Relaxed structures: GaAlAs2

Films of GaAlAs2 with (100) faces were cut to different thicknesses. Each has the bulk's composition, and bare surfaces. Indices refer to the conventional cell of the ordered crystal (Imm2). On the hexagonal axes of the simpler crystal in which Al and Ga aren't told apart, (100) is of the type {11-20}. The in-plane lattice was held at the bulk's, and all atoms relaxed.

GaAlAs2 (Imm2), relaxed in r2SCAN:
{"group": "Imm2", "cell": {"a": 3.728, "b": 12.178, "c": 6.58}, "sites": [["Al", "4d", 0, 0.127, 0.9978], ["As", "2a", 0, 0, 0.3232], ["As", "2b", 0, 0.5, 0.3418], ["As", "4d", 0, 0.2479, 0.667], ["Ga", "4d", 0, 0.3767, 0.0027]]}

GaAlAs2 (Imm2), relaxed in PBEsol:
{"group": "Imm2", "cell": {"a": 3.701, "b": 12.293, "c": 6.508}, "sites": [["Al", "4d", 0, 0.1277, 0.9978], ["As", "2a", 0, 0, 0.3218], ["As", "2b", 0, 0.5, 0.344], ["As", "4d", 0, 0.2475, 0.6671], ["Ga", "4d", 0, 0.3774, 0.0022]]}

GaAlAs2 (Imm2), relaxed in r2SCAN+D3(BJ):
{"group": "Imm2", "cell": {"a": 3.706, "b": 12.106, "c": 6.534}, "sites": [["Al", "4d", 0, 0.1269, 0.9978], ["As", "2a", 0, 0, 0.3239], ["As", "2b", 0, 0.5, 0.3409], ["As", "4d", 0, 0.2483, 0.6672], ["Ga", "4d", 0, 0.3766, 0.0026]]}

The (100) surface of GaAlAs2 (Imm2), 3.7 Å film, relaxed in r2SCAN:
16
Lattice="12.1755 0 0 0 6.5802 0 0 0 14.8505" pbc="T T F"
As 3.044 1.645 6.128
As 9.132 1.645 6.128
As 0 4.907 6.128
As 6.088 4.963 6.128
Ga 1.517 0 7.425
Al 4.56 0 7.425
Al 7.616 0 7.425
Ga 10.658 0 7.425
Al 1.528 3.29 7.425
Ga 4.571 3.29 7.425
Ga 7.605 3.29 7.425
Al 10.647 3.29 7.425
As 6.088 1.617 8.722
As 0 1.673 8.722
As 3.044 4.935 8.722
As 9.132 4.935 8.722

The (100) surface of GaAlAs2 (Imm2), 3.7 Å film, relaxed in PBEsol:
16
Lattice="12.2938 0 0 0 6.5074 0 0 0 14.8505" pbc="T T F"
As 3.073 1.627 6.129
As 9.22 1.627 6.129
As 0 4.86 6.13
As 6.147 4.901 6.13
Ga 1.534 0 7.425
Al 4.606 0 7.425
Al 7.688 0 7.425
Ga 10.76 0 7.425
Al 1.541 3.254 7.425
Ga 4.613 3.254 7.425
Ga 7.681 3.254 7.425
Al 10.753 3.254 7.425
As 0 1.647 8.721
As 6.147 1.606 8.721
As 3.073 4.881 8.721
As 9.22 4.881 8.721

The (100) surface of GaAlAs2 (Imm2), 5.6 Å film, relaxed in r2SCAN:
24
Lattice="12.1755 0 0 0 6.5802 0 0 0 16.701" pbc="T T F"
As 6.088 5.071 5.097
As 3.328 1.744 6.015
As 8.848 1.744 6.015
As 0 4.662 6.229
Ga 4.624 3.774 6.442
Ga 7.551 3.774 6.442
Al 1.404 2.706 6.971
Al 10.772 2.706 6.971
As 0 1.076 8.351
Al 3.987 1.141 8.351
Al 8.188 1.141 8.351
As 6.088 2.458 8.351
Ga 1.387 5.153 8.351
As 3.823 5.239 8.351
As 8.353 5.239 8.351
Ga 10.788 5.153 8.351
Al 1.404 2.706 9.73
Al 10.772 2.706 9.73
Ga 4.624 3.774 10.259
Ga 7.551 3.774 10.259
As 0 4.662 10.472
As 3.328 1.744 10.686
As 8.848 1.744 10.686
As 6.088 5.071 11.604

The (100) surface of GaAlAs2 (Imm2), 5.6 Å film, relaxed in PBEsol:
24
Lattice="12.2938 0 0 0 6.5074 0 0 0 16.701" pbc="T T F"
As 6.147 5.051 5.211
As 3.321 1.668 6.013
As 8.972 1.668 6.013
As 0 4.676 6.221
Ga 4.671 3.66 6.447
Ga 7.623 3.66 6.447
Al 1.431 2.747 6.968
Al 10.863 2.747 6.968
As 0 1.121 8.351
Al 3.992 1.09 8.351
Al 8.302 1.09 8.351
As 6.147 2.358 8.351
As 3.839 5.107 8.351
As 8.455 5.107 8.351
Ga 1.385 5.23 8.351
Ga 10.909 5.23 8.351
Al 1.431 2.747 9.733
Al 10.863 2.747 9.733
Ga 4.671 3.66 10.254
Ga 7.623 3.66 10.254
As 0 4.676 10.48
As 3.321 1.668 10.688
As 8.972 1.668 10.688
As 6.147 5.051 11.49

The (100) surface of GaAlAs2 (Imm2), 7.4 Å film, relaxed in r2SCAN:
32
Lattice="12.1755 0 0 0 6.5802 0 0 0 18.5516" pbc="T T F"
As 3.044 1.645 5.693
As 9.132 1.645 5.693
As 0 4.89 5.69
As 6.088 4.981 5.69
Al 4.56 0.003 7.02
Al 7.615 0.003 7.02
Al 1.528 3.287 7.02
Ga 4.571 3.294 7.004
Ga 7.604 3.294 7.004
Al 10.648 3.287 7.02
Ga 1.516 6.576 7.004
Ga 10.659 6.576 7.004
As 6.088 1.622 8.32
As 0 1.668 8.32
As 3.044 4.935 8.318
As 9.132 4.935 8.318
As 3.044 1.645 10.233
As 9.132 1.645 10.233
As 0 4.912 10.231
As 6.088 4.958 10.231
Ga 1.516 0.004 11.548
Ga 10.659 0.004 11.548
Al 1.528 3.293 11.532
Ga 4.571 3.286 11.548
Ga 7.604 3.286 11.548
Al 10.648 3.293 11.532
Al 4.56 6.577 11.532
Al 7.615 6.577 11.532
As 6.088 1.599 12.862
As 0 1.691 12.862
As 3.044 4.935 12.858
As 9.132 4.935 12.858

The (100) surface of GaAlAs2 (Imm2), 7.4 Å film, relaxed in PBEsol:
32
Lattice="12.2938 0 0 0 6.5074 0 0 0 18.5516" pbc="T T F"
As 3.073 1.627 5.878
As 9.22 1.627 5.878
As 0 4.822 5.875
As 6.147 4.939 5.875
Al 4.609 0.015 7.243
Al 7.685 0.015 7.243
Al 1.538 3.238 7.244
Al 10.755 3.238 7.244
Ga 4.612 3.27 7.185
Ga 7.682 3.27 7.185
Ga 1.535 6.491 7.185
Ga 10.759 6.491 7.185
As 0 1.62 8.544
As 6.147 1.634 8.543
As 3.073 4.881 8.541
As 9.22 4.881 8.541
As 3.073 1.627 10.01
As 9.22 1.627 10.01
As 0 4.887 10.008
As 6.147 4.874 10.008
Al 1.538 3.269 11.308
Al 10.755 3.269 11.308
Al 4.608 6.492 11.308
Al 7.685 6.492 11.308
Ga 1.535 0.016 11.367
Ga 10.759 0.016 11.367
Ga 4.612 3.237 11.367
Ga 7.682 3.237 11.367
As 6.147 1.568 12.676
As 0 1.686 12.677
As 3.073 4.881 12.673
As 9.22 4.881 12.673

The (100) surface of GaAlAs2 (Imm2), 9.3 Å film, relaxed in r2SCAN:
40
Lattice="12.1755 0 0 0 6.5802 0 0 0 20.4021" pbc="T T F"
As 0 4.311 5.458
As 2.843 1.071 5.805
As 9.333 1.071 5.805
As 6.088 6.198 6.032
Ga 1.424 5.968 6.811
Ga 10.752 5.968 6.811
Al 1.434 2.731 6.9
Al 10.742 2.731 6.9
Ga 4.621 4.465 6.955
Ga 7.554 4.465 6.955
Al 4.458 0.896 7.709
Al 7.718 0.896 7.709
As 6.088 2.73 7.875
As 0 1.131 8.308
As 2.577 4.389 8.301
As 9.598 4.389 8.301
As 3.723 1.436 10.201
As 8.453 1.436 10.201
Al 1.383 2.159 10.201
Al 10.793 2.159 10.201
Ga 4.405 3.867 10.201
Ga 7.771 3.867 10.201
As 0 4.197 10.201
As 6.088 5.661 10.201
As 0 1.131 12.094
As 2.577 4.389 12.101
As 9.598 4.389 12.101
As 6.088 2.73 12.527
Al 4.458 0.896 12.693
Al 7.718 0.896 12.693
Ga 4.621 4.465 13.448
Ga 7.554 4.465 13.448
Al 1.434 2.731 13.502
Al 10.742 2.731 13.502
Ga 1.424 5.968 13.591
Ga 10.752 5.968 13.591
As 6.088 6.198 14.37
As 2.843 1.071 14.597
As 9.333 1.071 14.597
As 0 4.311 14.944

The (100) surface of GaAlAs2 (Imm2), 9.3 Å film, relaxed in PBEsol:
40
Lattice="12.2938 0 0 0 6.5074 0 0 0 20.4021" pbc="T T F"
As 0 4.28 5.508
As 2.954 1.065 5.9
As 9.34 1.065 5.9
As 6.147 6.087 6.125
Ga 1.456 5.914 6.857
Ga 10.838 5.914 6.857
Al 1.457 2.707 6.956
Al 10.836 2.707 6.956
Ga 4.611 4.36 7.064
Ga 7.683 4.36 7.064
Al 4.538 0.765 7.848
Al 7.756 0.765 7.848
As 6.147 2.692 8.101
As 0 1.127 8.345
As 2.53 4.364 8.456
As 9.764 4.364 8.456
As 3.699 1.4 10.201
As 8.595 1.4 10.201
Al 1.395 2.251 10.201
Al 10.899 2.251 10.201
Ga 4.601 3.799 10.201
Ga 7.693 3.799 10.201
As 0 4.339 10.201
As 6.147 5.833 10.201
As 2.53 4.364 11.946
As 9.764 4.364 11.946
As 0 1.127 12.057
As 6.147 2.692 12.301
Al 4.538 0.765 12.554
Al 7.756 0.765 12.554
Ga 4.611 4.36 13.338
Ga 7.683 4.36 13.338
Al 1.457 2.707 13.447
Al 10.836 2.707 13.447
Ga 1.456 5.914 13.545
Ga 10.838 5.914 13.545
As 6.147 6.087 14.277
As 2.954 1.065 14.502
As 9.34 1.065 14.502
As 0 4.28 14.894

The (100) surface of GaAlAs2 (Imm2), 9.3 Å film, relaxed in r2SCAN+D3(BJ):
40
Lattice="12.1059 0 0 0 6.5357 0 0 0 20.4021" pbc="T T F"
As 0 4.292 5.472
As 2.866 1.072 5.841
As 9.24 1.072 5.841
As 6.053 6.126 6.047
Ga 1.423 5.941 6.827
Ga 10.683 5.941 6.827
Al 1.432 2.718 6.916
Al 10.673 2.718 6.916
Ga 4.572 4.394 6.953
Ga 7.534 4.394 6.953
Al 4.456 0.841 7.766
Al 7.65 0.841 7.766
As 6.053 2.714 7.953
As 0 1.135 8.324
As 2.546 4.372 8.338
As 9.559 4.372 8.338
As 3.682 1.416 10.201
As 8.424 1.416 10.201
Al 1.373 2.193 10.201
Al 10.732 2.193 10.201
Ga 4.408 3.84 10.201
Ga 7.697 3.84 10.201
As 0 4.24 10.201
As 6.053 5.689 10.201
As 0 1.135 12.079
As 2.546 4.372 12.064
As 9.559 4.372 12.064
As 6.053 2.714 12.449
Al 4.456 0.841 12.636
Al 7.65 0.841 12.636
Ga 4.572 4.394 13.449
Ga 7.534 4.394 13.449
Al 1.432 2.718 13.486
Al 10.673 2.718 13.486
Ga 1.423 5.941 13.575
Ga 10.683 5.941 13.575
As 6.053 6.126 14.355
As 2.866 1.072 14.561
As 9.24 1.072 14.561
As 0 4.292 14.93
